NaCdTeI (R3m)

This crystal was built from NaCaTeI (R3m) by replacing Ca by Cd.

How was it computed?
Structure relaxed by r2SCAN in the program VASP. Also run on that structure: the hybrid HSE06 (VASP). Relaxed separately: PBEsol (VASP).

Computing times, on virtual CPUs of a shared Intel Xeon server
Method | k-points | One run
r2SCAN (VASP) | 7×7×7 | not given
PBEsol (VASP) | 7×7×7 | not given
SCAN (GPAW) | 7×7×7 | 7.2 min on 2 CPUs
mTASK (VASP) | 7×7×7 | not given
PBEsol0 (VASP) | 4×4×4 | not given
HSE06 (VASP) | 4×4×4 | not given
One run is the wall time to compute the 4-atom cell from scratch, at fixed geometry with those k-points, plus any analysis of its bands, orbitals and charges, which differs between methods.

A machine-learned potential finds that this structure, once disturbed, distorts and gains at least 68 meV per atom. Spin-orbit coupling is left out of the properties listed below, though the crystal holds I and Te. The formation energy's elemental references include the I2 molecule.

Where are the atoms?
The crystal is trigonal (R3m). Its primitive cell in JSON:
{"lattice_angstrom": [[-4.4837, 0.0, 0.0], [2.2419, -3.883, 0.0], [2.2419, 1.2943, 7.3902]], "species": ["Na", "Cd", "Te", "I"], "fractional": [[0.0204, 0.0102, 0.0305], [0.0567, 0.5284, 0.5851], [0.4976, 0.2488, 0.7464], [0.5183, 0.7591, 0.2774]]}

What does the calculation predict?
Band gap (eV): r2SCAN gives 1.62, HSE06 gives 1.98, PBEsol gives 1.10
Formation energy (eV/atom): r2SCAN gives −0.944, PBEsol gives −0.762
Volume per atom (Å³): r2SCAN gives 32.17, PBEsol gives 31.02
Harmonic-mean electron mass (m_e): r2SCAN gives 0.368, PBEsol gives 0.336

In r2SCAN the gap is indirect; the valence edge is mainly Te p. mTASK in the program VASP disagrees on the band gap, giving 2.63 eV. The hybrid PBEsol0 in the program VASP disagrees on the band gap, giving 2.61 eV.

What is known of its stability?
At 0 K, PBEsol finds it unstable against strain, though local-orbital PBEsol in the program SIESTA finds no imaginary vibration at the zone centre.